TiWRu3Ni3 (Pmm2)

The starting structure is that of TaCo3 (Pm-3m), with Ta replaced by equal parts of Ti and W and Co replaced by equal parts of Ru and Ni in one ordered arrangement.

Method
PBE: plane-wave DFT (VASP), gave the structure
PET-OMat-S: machine-learned potential, relaxed for itself

Computing times, on virtual CPUs of a shared server
Method | k-points | One run
PBE (VASP) | 10×11×5 | not given
rSCAN (Quantum ESPRESSO) | 10×11×5 | 12 min on 16 CPUs
PET-OMat-S | n/a | under 1 s on 1 CPU
One run is the wall time to compute the 8-atom cell from scratch, at fixed geometry with those k-points, plus any analysis of its bands, orbitals and charges, which differs between methods.

The density of states is a broadened average over interpolated bands, and can be 20% or more from the value at the Fermi level itself. The properties listed below are for a state with no moment on Ni.

Structure
{"space_group": "Pmm2 (No. 25)", "abc_angstrom": [3.695, 3.758, 7.577], "angles": [90, 90, 90], "sites": [["Ti", "1a", 0, 0, 0.4978], ["Ni", "1b", 0, 0.5, 0.7558], ["Ni", "1b", 0, 0.5, 0.2472], ["Ni", "1c", 0.5, 0, 0.2474], ["Ru", "1d", 0.5, 0.5, 0.0071], ["Ru", "1c", 0.5, 0, 0.7526], ["Ru", "1d", 0.5, 0.5, 0.4936], ["W", "1a", 0, 0, 0.9986]]}

Properties
Property | PBE | PET-OMat-S
Formation energy (eV/atom) | −0.192 | −0.203
Volume per atom (Å³) | 13.15 | 13.10
Bulk modulus (GPa) | n/a | 239
Density of states at E_F (states/eV per atom) | 0.96 | n/a

It has no band gap in PBE, and the states at the Fermi level are mainly Ru d and Ni d.

Stability
At 0 K, PET-OMat-S finds no imaginary vibration in a supercell of 32 atoms.